Orthorhombic GaScAlBN4 from first principles

This crystal was built from GaAl2BN4 (I-4; itself made from AlN by substitution) by rearranging the Al and Ga atoms into a pattern of space group Aem2, then replacing 50% of the Al by Sc in an ordered pattern.

Structure relaxed by PBE in the program VASP. Also run on that structure: the hybrid HSEsol (VASP). Relaxed separately: the machine-learned potential MACE-MPA-0.

Computing times, on virtual CPUs of a shared server
Method | k-points | One run
PBE (VASP) | 4×5×5 | not given
r2SCAN (GPAW) | 4×5×5 | 28 min on 8 CPUs
HSEsol (VASP) | 2×3×3 | not given
MACE-MPA-0 | n/a | 1.2 s on 1 CPU
One run is the wall time to compute the 16-atom cell from scratch, at fixed geometry with those k-points, plus any analysis of its bands, orbitals and charges, which differs between methods.

The HSEsol k-mesh misses a band edge, which was reached by a step of 0.08 eV along the PBE bands.

The crystal is orthorhombic (Aem2). Its primitive cell in fractional coordinates:
a, b, c = 6.462, 5.083, 5.083 Å; α, β, γ = 78.99°, 90°, 90°
B 0.0038 0.5001 0.5001
B 0.4962 0.0001 0.0001
N 0.0076 0.5865 0.1785
N 0.4924 0.0865 0.6785
N 0.2954 0.1237 0.1237
N 0.7963 0.6116 0.6116
N 0.0076 0.1785 0.5865
N 0.4924 0.6785 0.0865
N 0.2046 0.6237 0.6237
N 0.7037 0.1116 0.1116
Sc 0.0006 0.9997 0.9997
Sc 0.4994 0.4997 0.4997
Al 0.25 0.4993 0.9993
Al 0.25 0.9993 0.4993
Ga 0.75 0.0006 0.5006
Ga 0.75 0.5006 0.0006

At 0 K, MACE-MPA-0 finds no imaginary vibration in a supercell of 64 atoms.

Property | PBE | HSEsol | MACE-MPA-0
Band gap (eV) | 2.81 | 3.85 | n/a
Formation energy (eV/atom) | −0.964 | n/a | −0.985
Volume per atom (Å³) | 10.25 | n/a | 10.21
Bulk modulus (GPa) | n/a | n/a | 184

In PBE the gap is indirect; the valence edge is mainly N p.